Relaxed structures: SnSe

One point defect at a time was put into SnSe: Se vacancy; Sn-on-Se antisite; O interstitial. The perfect cell has 32 atoms. Its lattice was held, and the atoms relaxed.

A neutral Se vacancy in SnSe (Fm-3m), 32-atom cell, relaxed in PBE (GPAW):
31
Lattice="-6.0502 6.0502 6.0502 -6.0502 -6.0502 -6.0502 -6.0502 -6.0502 6.0502" pbc="T T T"
Se -9.054 -6.108 0.044
Sn -6.037 -6.036 -0.018
Se -9.008 -0.062 0.046
Sn -6.078 -0.023 0.023
Sn -0.025 -0.026 0.022
Se -12.149 -2.963 0.057
Se -6.132 -3.027 0.077
Sn -9.025 -2.91 0.059
Se -2.956 -0.059 0.051
Sn -8.898 -8.89 0.434
Sn -8.892 -6.464 2.838
Sn -12.164 -2.978 2.906
Sn -2.976 -0.067 2.903
Se -14.909 -9.079 3.018
Sn -12.145 -9.029 2.97
Sn -15.008 -6.117 2.971
Se -12.156 -6.109 2.952
Sn -6.114 -2.91 2.971
Se -9.074 -2.806 3.019
Se -12.183 -0.089 3.018
Se -6.1 -0.062 2.953
Sn -9.026 -0.044 2.972
Se -12.16 -3.008 6.105
Sn -8.96 -2.978 6.11
Se -6.111 -2.963 6.094
Se -9.073 -0.089 6.128
Sn -6.076 -0.026 6.071
Sn -9.025 3.072 6.09
Sn -12.539 -2.84 8.893
Se -9.073 3.022 8.854
Se -12.149 -0.058 9.05

A neutral Sn-on-Se antisite in SnSe (Fm-3m), 32-atom cell, relaxed in PBE (GPAW):
{"group": "Im-3m", "cell": {"a": 12.1}, "sites": [["Se", "6b", 0, 0, 0.5], ["Se", "24h", 0, 0.2505, 0.2505], ["Sn", "2a", 0, 0, 0], ["Sn", "8c", 0.25, 0.25, 0.25], ["Sn", "12d", 0, 0.25, 0.5], ["Sn", "12e", 0, 0, 0.2532]]}

A neutral O interstitial in SnSe (Fm-3m), 32-atom cell, relaxed in PBE (GPAW):
{"group": "I-43m", "cell": {"a": 12.1}, "sites": [["O", "2a", 0, 0, 0], ["Se", "8c", 0.1391, 0.1391, 0.8609], ["Se", "24g", 0.1208, 0.1208, 0.3769], ["Sn", "8c", 0.1065, 0.1065, 0.1065], ["Sn", "24g", 0.1175, 0.3742, 0.3742]]}
